Crystal record: EuBaHfTiO6 (F-43m)

EuBaHfTiO6 was modelled from EuSrHfZrO6 (F-43m) by replacing Zr by Ti, then replacing Sr by Ba.

Method
PBE: plane-wave DFT (VASP), gave the structure
MACE-MPA-0: machine-learned potential, relaxed for itself

Computing times, on virtual CPUs of a shared server
Method | k-points | One run
PBE (VASP) | 6×6×6 | 6 min on 8 CPUs
LAK (VASP) | 6×6×6 | 7 min on 2 CPUs
MACE-MPA-0 | n/a | under 1 s on 1 CPU
One run is the wall time to compute the 10-atom cell from scratch, at fixed geometry with those k-points, plus any analysis of its bands, orbitals and charges, which differs between methods.

PBE often misses the gap of magnetic compounds like this one. PBE: Without U the 4f levels lie too near the Fermi level. The spins were started parallel, and another order may lie lower.

Structure
The crystal is cubic (F-43m). Its primitive cell in POSCAR format:
EuBaHfTiO6
1.0
0 4.0677 4.0677
4.0677 0 4.0677
4.0677 4.0677 0
O Ba Ti Eu Hf
6 1 1 1 1
Direct
0.7445 0.2555 0.2555
0.2555 0.7445 0.7445
0.2555 0.7445 0.2555
0.7445 0.2555 0.7445
0.2555 0.2555 0.7445
0.7445 0.7445 0.2555
0.75 0.75 0.75
0.5 0.5 0.5
0.25 0.25 0.25
0 0 0

Hf has 6 O at 2.08 Å; Ti has 6 O at 1.99 Å.

Stability
At 0 K, MACE-MPA-0 finds it unstable, with imaginary vibration at the zone centre (down to 116i cm⁻¹).

Properties
Property | PBE | MACE-MPA-0
Formation energy (eV/atom) | −3.241 | −3.367
Spin moment per atom (μB) | 0.70 | n/a
Volume per atom (Å³) | 13.46 | 13.58

It has no band gap in PBE.